Relaxed structures: HfPdGa

In HfPdGa, one Pd atom in 12 (10-fold site) was replaced by Li, Ni or In. All runs used one cell of 36 atoms, in which the atoms and the lattice relaxed.

HfPdGa (P-62c), relaxed in r2SCAN:
{"group": "P-62c", "cell": {"a": 7.16, "c": 6.908}, "sites": [["Ga", "6g", 0, 0.7308, 0], ["Hf", "6h", 0.0217, 0.4088, 0.25], ["Pd", "2b", 0, 0, 0.25], ["Pd", "4f", "1/3", "2/3", 0.532]]}

HfPdGa (P-62c), relaxed in PBEsol:
{"group": "P-62c", "cell": {"a": 7.125, "c": 6.852}, "sites": [["Ga", "6g", 0, 0.2696, 0], ["Hf", "6h", 0.0228, 0.6136, 0.75], ["Pd", "2b", 0, 0, 0.25], ["Pd", "4f", "1/3", "2/3", 0.0326]]}

HfPdGa (P-62c), relaxed in r2SCAN+rVV10:
{"group": "P-62c", "cell": {"a": 7.136, "c": 6.88}, "sites": [["Ga", "6g", 0, 0.2692, 0], ["Hf", "6h", 0.022, 0.613, 0.75], ["Pd", "2b", 0, 0, 0.25], ["Pd", "4f", "1/3", "2/3", 0.0322]]}

HfPdGa (P-62c), relaxed in HSE06:
{"group": "P-62c", "cell": {"a": 7.172, "c": 6.928}, "sites": [["Ga", "6g", 0, 0.2681, 0], ["Hf", "6h", 0.0209, 0.611, 0.75], ["Pd", "2b", 0, 0, 0.25], ["Pd", "4f", "1/3", "2/3", 0.0326]]}

Li substituting for Pd (10-fold site) in HfPdGa (P-62c), 1 in 12, relaxed in r2SCAN:
36
Lattice="7.1457 0 0 -3.5728 6.1883 0 0 0 13.8296" pbc="T T T"
Ga 1.92 0.004 0.014
Ga 6.182 1.661 0.014
Ga 2.616 4.523 0.014
Pd 0 4.126 0.217
Hf 4.324 0.098 1.717
Hf 1.496 2.395 1.717
Hf 4.899 3.696 1.717
Pd 0 0 1.755
Pd 0 4.126 3.251
Ga 1.974 0.083 3.443
Ga 6.087 1.668 3.443
Ga 2.658 4.438 3.443
Li 3.573 2.063 3.688
Pd 0 0 5.116
Hf 1.29 2.536 5.192
Hf -2.021 3.804 5.192
Hf 0.732 6.037 5.192
Pd 3.573 2.063 6.651
Ga 1.909 0.013 6.886
Ga 6.181 1.647 6.886
Ga 2.629 4.529 6.886
Pd 0 4.126 7.142
Pd 0 0 8.639
Hf 4.292 0.143 8.648
Hf 1.551 2.4 8.648
Hf 4.876 3.645 8.648
Pd 0 4.126 10.152
Ga -0.951 1.66 10.38
Ga 2.61 4.535 10.38
Ga -1.659 6.182 10.38
Pd 3.573 2.063 10.615
Pd 0 0 12.122
Hf 1.312 2.529 12.102
Hf -2.039 3.787 12.102
Hf 0.726 6.06 12.102
Pd 3.573 2.063 13.694

Li substituting for Pd (10-fold site) in HfPdGa (P-62c), 1 in 12, relaxed in PBEsol:
36
Lattice="7.116 0 0 -3.558 6.1626 0 0 0 13.6993" pbc="T T T"
Ga 1.912 0.003 0.012
Ga 6.157 1.655 0.012
Ga 2.605 4.505 0.012
Pd 0 4.108 0.22
Pd 0 0 1.744
Hf 4.304 0.106 1.702
Hf 1.498 2.382 1.702
Hf 4.872 3.675 1.702
Pd 0 4.108 3.215
Ga 1.97 0.08 3.414
Ga 6.062 1.666 3.414
Ga 2.643 4.417 3.414
Li 3.558 2.054 3.667
Pd 0 0 5.071
Hf 1.278 2.526 5.143
Hf -2.009 3.793 5.143
Hf 0.732 6.006 5.143
Pd 3.558 2.054 6.584
Ga 1.905 0.013 6.823
Ga 6.152 1.643 6.823
Ga 2.617 4.506 6.823
Pd 0 4.108 7.077
Pd 0 0 8.56
Hf 4.276 0.149 8.565
Hf 1.549 2.385 8.565
Hf 4.849 3.629 8.565
Pd 0 4.108 10.054
Ga -0.952 1.661 10.279
Ga 2.596 4.507 10.279
Ga -1.644 6.157 10.279
Pd 3.558 2.054 10.518
Pd 0 0 11.996
Hf 1.301 2.519 11.988
Hf -2.027 3.776 11.988
Hf 0.726 6.03 11.988
Pd 3.558 2.054 13.556

Li substituting for Pd (10-fold site) in HfPdGa (P-62c), 1 in 12, relaxed in r2SCAN+rVV10:
36
Lattice="7.1266 0 0 -3.5633 6.1718 0 0 0 13.7601" pbc="T T T"
Ga 1.913 0.003 0.015
Ga 6.168 1.655 0.015
Ga 2.609 4.514 0.015
Pd 0 4.115 0.216
Hf 4.313 0.1 1.71
Hf 1.494 2.387 1.71
Hf 4.883 3.685 1.71
Pd 0 0 1.754
Pd 0 4.115 3.234
Ga 1.973 0.083 3.427
Ga 6.069 1.667 3.427
Ga 2.648 4.422 3.427
Li 3.563 2.057 3.67
Pd 0 0 5.086
Hf 1.287 2.527 5.165
Hf -2.019 3.794 5.165
Hf 0.731 6.023 5.165
Pd 3.563 2.057 6.621
Ga 1.903 0.011 6.851
Ga 6.165 1.642 6.851
Ga 2.622 4.518 6.851
Pd 0 4.115 7.104
Pd 0 0 8.598
Hf 4.282 0.143 8.603
Hf 1.546 2.392 8.603
Hf 4.862 3.637 8.603
Pd 0 4.115 10.102
Ga -0.95 1.659 10.326
Ga 2.602 4.519 10.326
Ga -1.651 6.165 10.326
Pd 3.563 2.057 10.56
Hf 1.308 2.522 12.042
Hf -2.034 3.778 12.042
Hf 0.725 6.044 12.042
Pd 0 0 12.056
Pd 3.563 2.057 13.624

Li substituting for Pd (10-fold site) in HfPdGa (P-62c), 1 in 12, relaxed in HSE06:
36
Lattice="7.1571 0 0 -3.5785 6.1982 0 0 0 13.8738" pbc="T T T"
Ga 1.924 0.003 0.013
Ga 6.193 1.665 0.013
Ga 2.619 4.53 0.013
Pd 0 4.132 0.226
Pd 0 0 1.742
Hf 4.325 0.092 1.72
Hf 1.496 2.407 1.72
Hf 4.915 3.699 1.72
Pd 0 4.132 3.254
Ga 1.958 0.069 3.446
Ga 6.118 1.661 3.446
Ga 2.66 4.468 3.446
Li 3.579 2.066 3.7
Pd 0 0 5.134
Hf 1.303 2.552 5.209
Hf -2.02 3.794 5.209
Hf 0.717 6.05 5.209
Pd 3.579 2.066 6.675
Ga 1.903 0.01 6.91
Ga 6.197 1.643 6.91
Ga 2.636 4.545 6.91
Pd 0 4.132 7.172
Pd 0 0 8.67
Hf 4.289 0.137 8.677
Hf 1.552 2.415 8.677
Hf 4.894 3.646 8.677
Pd 0 4.132 10.18
Ga -0.946 1.655 10.418
Ga 2.618 4.551 10.418
Ga -1.672 6.19 10.418
Pd 3.579 2.066 10.651
Hf 1.323 2.542 12.141
Hf -2.038 3.782 12.141
Hf 0.716 6.073 12.141
Pd 0 0 12.173
Pd 3.579 2.066 13.74

Ni substituting for Pd (10-fold site) in HfPdGa (P-62c), 1 in 12, relaxed in r2SCAN:
36
Lattice="7.1281 0 0 -3.5641 6.1731 0 0 0 13.814" pbc="T T T"
Ga -0.933 1.634 0.05
Ga 2.616 4.548 0.05
Ga -1.682 6.165 0.05
Pd 0 4.115 0.237
Hf 4.276 0.169 1.754
Hf 1.573 2.385 1.754
Hf 4.844 3.618 1.754
Pd 0 0 1.861
Pd 0 4.115 3.249
Ga 2.002 0.052 3.465
Ga 6.082 1.708 3.465
Ga 2.608 4.413 3.465
Ni 3.564 2.058 3.674
Pd 0 0 5.055
Hf 1.343 2.496 5.145
Hf -2.074 3.762 5.145
Hf 0.731 6.088 5.145
Pd 3.564 2.058 6.665
Ga -0.932 1.636 6.864
Ga 2.613 4.548 6.864
Ga -1.681 6.162 6.864
Pd 0 4.115 7.087
Pd 0 0 8.641
Hf 4.28 0.131 8.615
Hf 1.538 2.401 8.615
Hf 4.875 3.641 8.615
Pd 0 4.115 10.141
Ga 1.922 0.004 10.36
Ga 6.164 1.662 10.36
Ga 2.606 4.507 10.36
Pd 3.564 2.058 10.585
Pd 0 0 12.084
Hf 1.305 2.531 12.102
Hf -2.024 3.777 12.102
Hf 0.719 6.037 12.102
Pd 3.564 2.058 13.589

Ni substituting for Pd (10-fold site) in HfPdGa (P-62c), 1 in 12, relaxed in PBEsol:
36
Lattice="7.0987 0 0 -3.5494 6.1477 0 0 0 13.692" pbc="T T T"
Ga -0.934 1.634 0.045
Ga 2.601 4.522 0.045
Ga -1.667 6.139 0.045
Pd 0 4.098 0.24
Hf 4.261 0.172 1.738
Hf 1.568 2.372 1.738
Hf 4.819 3.604 1.738
Pd 0 0 1.832
Pd 0 4.098 3.216
Ga 1.991 0.049 3.434
Ga 6.061 1.7 3.434
Ga 2.596 4.399 3.434
Ni 3.549 2.049 3.646
Pd 0 0 5.022
Hf 1.332 2.487 5.1
Hf -2.061 3.751 5.1
Hf 0.729 6.057 5.1
Pd 3.549 2.049 6.606
Ga -0.933 1.637 6.806
Ga 2.598 4.521 6.806
Ga -1.665 6.137 6.806
Pd 0 4.098 7.028
Hf 4.265 0.136 8.54
Hf 1.534 2.386 8.54
Hf 4.849 3.626 8.54
Pd 0 0 8.561
Pd 0 4.098 10.047
Ga 1.916 0.003 10.268
Ga 6.138 1.657 10.268
Ga 2.594 4.487 10.268
Pd 3.549 2.049 10.495
Pd 0 0 11.98
Hf 1.293 2.523 11.994
Hf -2.011 3.766 11.994
Hf 0.718 6.006 11.994
Pd 3.549 2.049 13.469

Ni substituting for Pd (10-fold site) in HfPdGa (P-62c), 1 in 12, relaxed in r2SCAN+rVV10:
36
Lattice="7.1059 0 0 -3.553 6.1539 0 0 0 13.7569" pbc="T T T"
Ga -0.93 1.629 0.048
Ga 2.608 4.534 0.048
Ga -1.677 6.145 0.048
Pd 0 4.103 0.238
Hf 4.263 0.17 1.747
Hf 1.569 2.377 1.747
Hf 4.827 3.607 1.747
Pd 0 0 1.852
Pd 0 4.103 3.233
Ga 1.996 0.052 3.452
Ga 6.063 1.702 3.452
Ga 2.6 4.4 3.452
Ni 3.553 2.051 3.661
Pd 0 0 5.036
Hf 1.335 2.49 5.125
Hf -2.064 3.752 5.125
Hf 0.729 6.065 5.125
Pd 3.553 2.051 6.635
Ga -0.929 1.631 6.837
Ga 2.605 4.533 6.837
Ga -1.676 6.143 6.837
Pd 0 4.103 7.06
Pd 0 0 8.607
Hf 4.266 0.133 8.579
Hf 1.535 2.393 8.579
Hf 4.858 3.628 8.579
Pd 0 4.103 10.096
Ga 1.917 0.003 10.317
Ga 6.145 1.658 10.317
Ga 2.597 4.492 10.317
Pd 3.553 2.051 10.542
Pd 0 0 12.031
Hf 1.299 2.525 12.051
Hf -2.016 3.767 12.051
Hf 0.717 6.016 12.051
Pd 3.553 2.051 13.532

Ni substituting for Pd (10-fold site) in HfPdGa (P-62c), 1 in 12, relaxed in HSE06:
36
Lattice="7.1432 0 0 -3.5716 6.1862 0 0 0 13.8377" pbc="T T T"
Ga -0.933 1.631 0.031
Ga 2.625 4.562 0.031
Ga -1.692 6.179 0.031
Pd 0 4.124 0.239
Pd 0 0 1.838
Hf 4.274 0.162 1.753
Hf 1.575 2.404 1.753
Hf 4.866 3.621 1.753
Pd 0 4.124 3.252
Ga 1.985 0.045 3.468
Ga 6.112 1.697 3.468
Ga 2.618 4.445 3.468
Ni 3.572 2.062 3.693
Pd 0 0 5.084
Hf 1.357 2.51 5.158
Hf -2.076 3.756 5.158
Hf 0.719 6.106 5.158
Pd 3.572 2.062 6.673
Ga -0.928 1.633 6.892
Ga 2.621 4.566 6.892
Ga -1.693 6.174 6.892
Pd 0 4.124 7.105
Hf 4.282 0.129 8.633
Hf 1.542 2.413 8.633
Hf 4.89 3.644 8.633
Pd 0 0 8.683
Pd 0 4.124 10.157
Ga 1.933 0.003 10.378
Ga 6.174 1.672 10.378
Ga 2.608 4.511 10.378
Pd 3.572 2.062 10.609
Pd 0 0 12.078
Hf 1.315 2.538 12.119
Hf -2.031 3.778 12.119
Hf 0.716 6.056 12.119
Pd 3.572 2.062 13.615

In substituting for Pd (10-fold site) in HfPdGa (P-62c), 1 in 12, relaxed in r2SCAN:
36
Lattice="7.1502 0 0 -3.5751 6.1922 0 0 0 14.0325" pbc="T T T"
Pd 0 4.128 0.229
Pd 0 0 1.673
Hf 4.331 0.09 1.668
Hf 1.487 2.396 1.668
Hf 4.907 3.706 1.668
Pd 0 4.128 3.256
Ga -0.86 1.64 3.479
Ga 2.585 4.627 3.479
Ga -1.725 6.117 3.479
In 3.575 2.064 3.765
Pd 0 0 5.3
Hf 1.2 2.595 5.371
Hf -1.927 3.856 5.371
Hf 0.728 5.933 5.371
Pd 3.575 2.064 6.725
Ga 1.906 0.033 7.069
Ga 6.168 1.635 7.069
Ga 2.65 4.525 7.069
Pd 0 4.128 7.34
Pd 0 0 8.83
Hf 4.296 0.159 8.806
Hf 1.565 2.392 8.806
Hf 4.864 3.641 8.806
Pd 0 4.128 10.285
Ga -0.962 1.683 10.531
Ga 2.599 4.517 10.531
Ga -1.636 6.184 10.531
Pd 3.575 2.064 10.767
Pd 0 0 12.228
Hf 1.296 2.543 12.256
Hf -2.021 3.799 12.256
Hf 0.725 6.043 12.256
Pd 3.575 2.064 13.81
Ga 1.922 0.011 13.962
Ga 6.179 1.658 13.962
Ga 2.624 4.522 13.962

In substituting for Pd (10-fold site) in HfPdGa (P-62c), 1 in 12, relaxed in PBEsol:
36
Lattice="7.1266 0 0 -3.5633 6.1718 0 0 0 13.8795" pbc="T T T"
Pd 0 4.115 0.239
Pd 0 0 1.647
Hf 4.32 0.099 1.653
Hf 1.489 2.381 1.653
Hf 4.881 3.692 1.653
Pd 0 4.115 3.212
Ga -0.859 1.639 3.438
Ga 2.573 4.608 3.438
Ga -1.714 6.096 3.438
In 3.563 2.057 3.732
Pd 0 0 5.246
Hf 1.192 2.59 5.308
Hf -1.917 3.845 5.308
Hf 0.725 5.909 5.308
Pd 3.563 2.057 6.644
Ga 1.91 0.032 6.99
Ga 6.144 1.639 6.99
Ga 2.636 4.502 6.99
Pd 0 4.115 7.266
Pd 0 0 8.726
Hf 4.283 0.168 8.71
Hf 1.567 2.379 8.71
Hf 4.84 3.625 8.71
Pd 0 4.115 10.168
Ga -0.96 1.679 10.417
Ga 2.589 4.5 10.417
Ga -1.629 6.164 10.417
Pd 3.563 2.057 10.66
Pd 0 0 12.103
Hf 1.284 2.536 12.124
Hf -2.009 3.792 12.124
Hf 0.725 6.016 12.124
Pd 3.563 2.057 13.654
Ga 1.928 0.01 13.812
Ga 6.154 1.665 13.812
Ga 2.608 4.497 13.812

In substituting for Pd (10-fold site) in HfPdGa (P-62c), 1 in 12, relaxed in r2SCAN+rVV10:
36
Lattice="7.1325 0 0 -3.5663 6.1769 0 0 0 13.9558" pbc="T T T"
Pd 0 4.118 0.231
Pd 0 0 1.66
Hf 4.321 0.093 1.662
Hf 1.486 2.388 1.662
Hf 4.891 3.696 1.662
Pd 0 4.118 3.236
Ga -0.861 1.635 3.459
Ga 2.581 4.613 3.459
Ga -1.72 6.106 3.459
In 3.566 2.059 3.748
Pd 0 0 5.274
Hf 1.196 2.588 5.337
Hf -1.923 3.848 5.337
Hf 0.727 5.919 5.337
Pd 3.566 2.059 6.686
Ga 1.905 0.032 7.03
Ga 6.152 1.634 7.03
Ga 2.641 4.511 7.03
Pd 0 4.118 7.301
Pd 0 0 8.779
Hf 4.286 0.161 8.758
Hf 1.562 2.384 8.758
Hf 4.85 3.632 8.758
Pd 0 4.118 10.227
Ga -0.96 1.679 10.474
Ga 2.592 4.506 10.474
Ga -1.632 6.169 10.474
Pd 3.566 2.059 10.711
Pd 0 0 12.164
Hf 1.29 2.536 12.19
Hf -2.015 3.791 12.19
Hf 0.725 6.027 12.19
Pd 3.566 2.059 13.733
Ga 1.921 0.011 13.887
Ga 6.162 1.658 13.887
Ga 2.615 4.508 13.887

In substituting for Pd (10-fold site) in HfPdGa (P-62c), 1 in 12, relaxed in HSE06:
36
Lattice="7.1539 0 0 -3.577 6.1955 0 0 0 14.0982" pbc="T T T"
Pd 0 4.13 0.219
Pd 0 0 1.69
Hf 4.323 0.078 1.672
Hf 1.483 2.412 1.672
Hf 4.924 3.705 1.672
Pd 0 4.13 3.281
Ga -0.856 1.634 3.499
Ga 2.59 4.637 3.499
Ga -1.733 6.12 3.499
In 3.577 2.065 3.776
Pd 0 0 5.322
Hf 1.211 2.599 5.399
Hf -1.931 3.848 5.399
Hf 0.721 5.944 5.399
Pd 3.577 2.065 6.763
Ga 1.895 0.034 7.103
Ga 6.177 1.625 7.103
Ga 2.659 4.537 7.103
Pd 0 4.13 7.364
Hf 4.291 0.146 8.849
Hf 1.558 2.406 8.849
Hf 4.882 3.643 8.849
Pd 0 0 8.872
Pd 0 4.13 10.336
Ga -0.959 1.675 10.58
Ga 2.605 4.528 10.58
Ga -1.647 6.188 10.58
Pd 3.577 2.065 10.807
Pd 0 0 12.282
Hf 1.31 2.546 12.311
Hf -2.027 3.788 12.311
Hf 0.717 6.057 12.311
Pd 3.577 2.065 13.882
Ga 1.908 0.013 14.027
Ga 6.189 1.645 14.027
Ga 2.635 4.537 14.027
